Relaxed structures: BaCaSi4

In BaCaSi4, every Ca atom was replaced by Sr, Y or Eu. Each began in the structure of BaCaSi4, and the atoms and the lattice relaxed within its symmetry.

BaCaSi4 (P6/mmm), relaxed in r2SCAN (VASP):
{"group": "P6/mmm", "cell": {"a": 4.079, "c": 18.854}, "sites": [["Ba", "2e", 0, 0, 0.3629], ["Ca", "2e", 0, 0, 0.113], ["Si", "2c", "1/3", "2/3", 0], ["Si", "2d", "1/3", "2/3", 0.5], ["Si", "4h", "1/3", "2/3", 0.2282]]}

BaCaSi4 (P6/mmm), relaxed in PBEsol (VASP):
{"group": "P6/mmm", "cell": {"a": 4.072, "c": 18.353}, "sites": [["Ba", "2e", 0, 0, 0.363], ["Ca", "2e", 0, 0, 0.113], ["Si", "2c", "1/3", "2/3", 0], ["Si", "2d", "1/3", "2/3", 0.5], ["Si", "4h", "1/3", "2/3", 0.228]]}

BaSrSi4 (P6/mmm), relaxed in PBEsol (VASP):
{"group": "P6/mmm", "cell": {"a": 4.091, "c": 19.113}, "sites": [["Ba", "2e", 0, 0, 0.3689], ["Si", "2c", "1/3", "2/3", 0], ["Si", "2d", "1/3", "2/3", 0.5], ["Si", "4h", "1/3", "2/3", 0.2392], ["Sr", "2e", 0, 0, 0.119]]}

BaYSi4 (P6/mmm), relaxed in PBEsol (VASP):
{"group": "P6/mmm", "cell": {"a": 4.082, "c": 17.729}, "sites": [["Ba", "2e", 0, 0, 0.3565], ["Si", "2c", "1/3", "2/3", 0], ["Si", "2d", "1/3", "2/3", 0.5], ["Si", "4h", "1/3", "2/3", 0.2203], ["Y", "2e", 0, 0, 0.1067]]}

BaSrSi4 (P6/mmm), held on the lattice of BaCaSi4, relaxed in r2SCAN (VASP):
{"group": "P6/mmm", "cell": {"a": 4.079, "c": 18.854}, "sites": [["Ba", "2e", 0, 0, 0.3685], ["Si", "2c", "1/3", "2/3", 0], ["Si", "2d", "1/3", "2/3", 0.5], ["Si", "4h", "1/3", "2/3", 0.2385], ["Sr", "2e", 0, 0, 0.1186]]}

BaSrSi4 (P6/mmm), held on the lattice of BaCaSi4, relaxed in PBEsol (VASP):
{"group": "P6/mmm", "cell": {"a": 4.072, "c": 18.353}, "sites": [["Ba", "2e", 0, 0, 0.3684], ["Si", "2c", "1/3", "2/3", 0], ["Si", "2d", "1/3", "2/3", 0.5], ["Si", "4h", "1/3", "2/3", 0.2385], ["Sr", "2e", 0, 0, 0.1186]]}
